Relaxed structures: LiLa2CuO2S2

Biaxial strain was applied to LiLa2CuO2S2 in the (100) plane. Positive strain is tensile. The atoms and the rest of the lattice relaxed, so that the only stress is the imposed one.

LiLa2CuO2S2 (P-4m2), relaxed in r2SCAN+D4 (our DFT code):
{"group": "P-4m2", "cell": {"a": 3.987, "c": 8.511}, "sites": [["Cu", "1b", 0.5, 0.5, 0], ["La", "2g", 0, 0.5, 0.3523], ["Li", "1a", 0, 0, 0], ["O", "1c", 0.5, 0.5, 0.5], ["O", "1d", 0, 0, 0.5], ["S", "2g", 0, 0.5, 0.8433]]}

LiLa2CuO2S2 (P-4m2), relaxed in PBEsol+D3 (SIESTA):
{"group": "P-4m2", "cell": {"a": 3.932, "c": 8.349}, "sites": [["Cu", "1b", 0.5, 0.5, 0], ["La", "2g", 0, 0.5, 0.3491], ["Li", "1a", 0, 0, 0], ["O", "1c", 0.5, 0.5, 0.5], ["O", "1d", 0, 0, 0.5], ["S", "2g", 0, 0.5, 0.8402]]}

LiLa2CuO2S2 (P-4m2), -1.6% biaxial strain in the (100) plane, relaxed in r2SCAN (our DFT code):
{"group": "Pmm2", "cell": {"a": 3.935, "b": 4.035, "c": 8.424}, "sites": [["Cu", "1d", 0.5, 0.5, 0.0007], ["La", "1b", 0, 0.5, 0.3509], ["La", "1c", 0.5, 0, 0.6486], ["Li", "1a", 0, 0, 0.9992], ["O", "1a", 0, 0, 0.4984], ["O", "1d", 0.5, 0.5, 0.5017], ["S", "1b", 0, 0.5, 0.8434], ["S", "1c", 0.5, 0, 0.157]]}

LiLa2CuO2S2 (P-4m2), -1.6% biaxial strain in the (100) plane, relaxed in PBEsol (VASP):
{"group": "Pmm2", "cell": {"a": 3.892, "b": 3.992, "c": 8.287}, "sites": [["Cu", "1d", 0.5, 0.5, 0.0011], ["La", "1b", 0, 0.5, 0.3491], ["La", "1c", 0.5, 0, 0.6505], ["Li", "1a", 0, 0, 0.9988], ["O", "1a", 0, 0, 0.4982], ["O", "1d", 0.5, 0.5, 0.502], ["S", "1b", 0, 0.5, 0.8414], ["S", "1c", 0.5, 0, 0.159]]}

LiLa2CuO2S2 (P-4m2), -1.6% biaxial strain in the (100) plane, relaxed in r2SCAN+D4 (our DFT code):
{"group": "Pmm2", "cell": {"a": 3.923, "b": 4.023, "c": 8.375}, "sites": [["Cu", "1d", 0.5, 0.5, 0.0008], ["La", "1b", 0, 0.5, 0.3502], ["La", "1c", 0.5, 0, 0.6493], ["Li", "1a", 0, 0, 0.9991], ["O", "1a", 0, 0, 0.4984], ["O", "1d", 0.5, 0.5, 0.5018], ["S", "1b", 0, 0.5, 0.8432], ["S", "1c", 0.5, 0, 0.1571]]}

LiLa2CuO2S2 (P-4m2), -1.6% biaxial strain in the (100) plane, relaxed in PBEsol+D3 (SIESTA):
{"group": "Pmm2", "cell": {"a": 3.869, "b": 3.97, "c": 8.216}, "sites": [["Cu", "1d", 0.5, 0.5, 0.0016], ["La", "1b", 0, 0.5, 0.3471], ["La", "1c", 0.5, 0, 0.6525], ["Li", "1a", 0, 0, 0.9986], ["O", "1a", 0, 0, 0.4979], ["O", "1d", 0.5, 0.5, 0.5022], ["S", "1b", 0, 0.5, 0.84], ["S", "1c", 0.5, 0, 0.1601]]}

LiLa2CuO2S2 (P-4m2), -0.8% biaxial strain in the (100) plane, relaxed in r2SCAN (our DFT code):
{"group": "Pmm2", "cell": {"a": 3.967, "b": 4.016, "c": 8.492}, "sites": [["Cu", "1d", 0.5, 0.5, 0.0003], ["La", "1b", 0, 0.5, 0.352], ["La", "1c", 0.5, 0, 0.6477], ["Li", "1a", 0, 0, 0.9996], ["O", "1a", 0, 0, 0.4992], ["O", "1d", 0.5, 0.5, 0.5008], ["S", "1b", 0, 0.5, 0.8435], ["S", "1c", 0.5, 0, 0.1568]]}

LiLa2CuO2S2 (P-4m2), -0.8% biaxial strain in the (100) plane, relaxed in PBEsol (our DFT code):
{"group": "Pmm2", "cell": {"a": 3.925, "b": 3.974, "c": 8.356}, "sites": [["Cu", "1d", 0.5, 0.5, 0.0004], ["La", "1b", 0, 0.5, 0.3501], ["La", "1c", 0.5, 0, 0.6496], ["Li", "1a", 0, 0, 0.9995], ["O", "1a", 0, 0, 0.4991], ["O", "1d", 0.5, 0.5, 0.501], ["S", "1b", 0, 0.5, 0.842], ["S", "1c", 0.5, 0, 0.1583]]}

LiLa2CuO2S2 (P-4m2), -0.8% biaxial strain in the (100) plane, relaxed in r2SCAN+D4 (our DFT code):
{"group": "Pmm2", "cell": {"a": 3.955, "b": 4.005, "c": 8.443}, "sites": [["Cu", "1d", 0.5, 0.5, 0.0004], ["La", "1b", 0, 0.5, 0.3513], ["La", "1c", 0.5, 0, 0.6485], ["Li", "1a", 0, 0, 0.9996], ["O", "1a", 0, 0, 0.4992], ["O", "1d", 0.5, 0.5, 0.5008], ["S", "1b", 0, 0.5, 0.8433], ["S", "1c", 0.5, 0, 0.157]]}

LiLa2CuO2S2 (P-4m2), -0.8% biaxial strain in the (100) plane, relaxed in PBEsol+D3 (SIESTA):
{"group": "Pmm2", "cell": {"a": 3.901, "b": 3.951, "c": 8.283}, "sites": [["Cu", "1d", 0.5, 0.5, 0.0008], ["La", "1b", 0, 0.5, 0.3481], ["La", "1c", 0.5, 0, 0.6516], ["Li", "1a", 0, 0, 0.9993], ["O", "1a", 0, 0, 0.499], ["O", "1d", 0.5, 0.5, 0.501], ["S", "1b", 0, 0.5, 0.8402], ["S", "1c", 0.5, 0, 0.16]]}

LiLa2CuO2S2 (P-4m2), +0.8% biaxial strain in the (100) plane, relaxed in r2SCAN (our DFT code):
{"group": "Pmm2", "cell": {"a": 3.982, "b": 4.031, "c": 8.629}, "sites": [["Cu", "1d", 0.5, 0.5, 0.0002], ["La", "1b", 0, 0.5, 0.3539], ["La", "1c", 0.5, 0, 0.6458], ["Li", "1a", 0, 0, 0.9997], ["O", "1a", 0, 0, 0.4993], ["O", "1d", 0.5, 0.5, 0.5007], ["S", "1b", 0, 0.5, 0.8437], ["S", "1c", 0.5, 0, 0.1567]]}

LiLa2CuO2S2 (P-4m2), +0.8% biaxial strain in the (100) plane, relaxed in PBEsol (our DFT code):
{"group": "Pmm2", "cell": {"a": 3.939, "b": 3.988, "c": 8.491}, "sites": [["Cu", "1d", 0.5, 0.5, 0.0004], ["La", "1b", 0, 0.5, 0.352], ["La", "1c", 0.5, 0, 0.6477], ["Li", "1a", 0, 0, 0.9996], ["O", "1a", 0, 0, 0.4992], ["O", "1d", 0.5, 0.5, 0.5009], ["S", "1b", 0, 0.5, 0.8424], ["S", "1c", 0.5, 0, 0.158]]}

LiLa2CuO2S2 (P-4m2), +0.8% biaxial strain in the (100) plane, relaxed in r2SCAN+D4 (our DFT code):
{"group": "Pmm2", "cell": {"a": 3.97, "b": 4.019, "c": 8.579}, "sites": [["Cu", "1d", 0.5, 0.5, 0.0003], ["La", "1b", 0, 0.5, 0.3531], ["La", "1c", 0.5, 0, 0.6466], ["Li", "1a", 0, 0, 0.9997], ["O", "1a", 0, 0, 0.4993], ["O", "1d", 0.5, 0.5, 0.5008], ["S", "1b", 0, 0.5, 0.8435], ["S", "1c", 0.5, 0, 0.1568]]}

LiLa2CuO2S2 (P-4m2), +0.8% biaxial strain in the (100) plane, relaxed in PBEsol+D3 (SIESTA):
{"group": "Pmm2", "cell": {"a": 3.915, "b": 3.964, "c": 8.416}, "sites": [["Cu", "1d", 0.5, 0.5, 0.0009], ["La", "1b", 0, 0.5, 0.3499], ["La", "1c", 0.5, 0, 0.6497], ["Li", "1a", 0, 0, 0.9993], ["O", "1a", 0, 0, 0.499], ["O", "1d", 0.5, 0.5, 0.5009], ["S", "1b", 0, 0.5, 0.8405], ["S", "1c", 0.5, 0, 0.1598]]}

LiLa2CuO2S2 (P-4m2), +1.6% biaxial strain in the (100) plane, relaxed in r2SCAN (our DFT code):
{"group": "Pmm2", "cell": {"a": 3.965, "b": 4.063, "c": 8.698}, "sites": [["Cu", "1d", 0.5, 0.5, 0.0003], ["La", "1b", 0, 0.5, 0.3546], ["La", "1c", 0.5, 0, 0.6447], ["Li", "1a", 0, 0, 0.9996], ["O", "1a", 0, 0, 0.4987], ["O", "1d", 0.5, 0.5, 0.5013], ["S", "1b", 0, 0.5, 0.8439], ["S", "1c", 0.5, 0, 0.1569]]}

LiLa2CuO2S2 (P-4m2), +1.6% biaxial strain in the (100) plane, relaxed in PBEsol (our DFT code):
{"group": "Pmm2", "cell": {"a": 3.922, "b": 4.019, "c": 8.558}, "sites": [["Cu", "1d", 0.5, 0.5, 0.0007], ["La", "1b", 0, 0.5, 0.3528], ["La", "1c", 0.5, 0, 0.6465], ["Li", "1a", 0, 0, 0.9992], ["O", "1a", 0, 0, 0.4984], ["O", "1d", 0.5, 0.5, 0.5017], ["S", "1b", 0, 0.5, 0.8427], ["S", "1c", 0.5, 0, 0.1581]]}

LiLa2CuO2S2 (P-4m2), +1.6% biaxial strain in the (100) plane, relaxed in r2SCAN+D4 (our DFT code):
{"group": "Pmm2", "cell": {"a": 3.953, "b": 4.051, "c": 8.647}, "sites": [["Cu", "1d", 0.5, 0.5, 0.0004], ["La", "1b", 0, 0.5, 0.3539], ["La", "1c", 0.5, 0, 0.6454], ["Li", "1a", 0, 0, 0.9995], ["O", "1a", 0, 0, 0.4986], ["O", "1d", 0.5, 0.5, 0.5014], ["S", "1b", 0, 0.5, 0.8437], ["S", "1c", 0.5, 0, 0.157]]}

LiLa2CuO2S2 (P-4m2), +1.6% biaxial strain in the (100) plane, relaxed in PBEsol+D3 (SIESTA):
{"group": "Pmm2", "cell": {"a": 3.899, "b": 3.995, "c": 8.483}, "sites": [["Cu", "1d", 0.5, 0.5, 0.0012], ["La", "1b", 0, 0.5, 0.3508], ["La", "1c", 0.5, 0, 0.6486], ["Li", "1a", 0, 0, 0.999], ["O", "1a", 0, 0, 0.4982], ["O", "1d", 0.5, 0.5, 0.5018], ["S", "1b", 0, 0.5, 0.8406], ["S", "1c", 0.5, 0, 0.1597]]}

LiLa2CuO2S2 (P-4m2), +1.6% biaxial strain in the (100) plane, other dimensions held, relaxed in r2SCAN (our DFT code):
{"group": "Pmm2", "cell": {"a": 3.999, "b": 4.063, "c": 8.698}, "sites": [["Cu", "1d", 0.5, 0.5, 0], ["La", "1b", 0, 0.5, 0.3554], ["La", "1c", 0.5, 0, 0.6442], ["Li", "1a", 0, 0, 0.9998], ["O", "1a", 0, 0, 0.4992], ["O", "1d", 0.5, 0.5, 0.5008], ["S", "1b", 0, 0.5, 0.844], ["S", "1c", 0.5, 0, 0.1566]]}

LiLa2CuO2S2 (P-4m2), +1.6% biaxial strain in the (100) plane, other dimensions held, relaxed in PBEsol (our DFT code):
{"group": "Pmm2", "cell": {"a": 3.956, "b": 4.019, "c": 8.558}, "sites": [["Cu", "1d", 0.5, 0.5, 0.0003], ["La", "1b", 0, 0.5, 0.3535], ["La", "1c", 0.5, 0, 0.646], ["Li", "1a", 0, 0, 0.9996], ["O", "1a", 0, 0, 0.499], ["O", "1d", 0.5, 0.5, 0.501], ["S", "1b", 0, 0.5, 0.8429], ["S", "1c", 0.5, 0, 0.1577]]}

LiLa2CuO2S2 (P-4m2), +1.6% biaxial strain in the (100) plane, other dimensions held, relaxed in r2SCAN+D4 (our DFT code):
{"group": "Pmm2", "cell": {"a": 3.987, "b": 4.051, "c": 8.647}, "sites": [["Cu", "1d", 0.5, 0.5, 0.0002], ["La", "1b", 0, 0.5, 0.3546], ["La", "1c", 0.5, 0, 0.6449], ["Li", "1a", 0, 0, 0.9997], ["O", "1a", 0, 0, 0.4992], ["O", "1d", 0.5, 0.5, 0.5009], ["S", "1b", 0, 0.5, 0.8438], ["S", "1c", 0.5, 0, 0.1567]]}

LiLa2CuO2S2 (P-4m2), +1.6% biaxial strain in the (100) plane, other dimensions held, relaxed in PBEsol+D3 (SIESTA):
{"group": "Pmm2", "cell": {"a": 3.932, "b": 3.995, "c": 8.483}, "sites": [["Cu", "1d", 0.5, 0.5, 0.0005], ["La", "1b", 0, 0.5, 0.3515], ["La", "1c", 0.5, 0, 0.6481], ["Li", "1a", 0, 0, 0.9995], ["O", "1a", 0, 0, 0.4989], ["O", "1d", 0.5, 0.5, 0.5011], ["S", "1b", 0, 0.5, 0.8408], ["S", "1c", 0.5, 0, 0.1596]]}
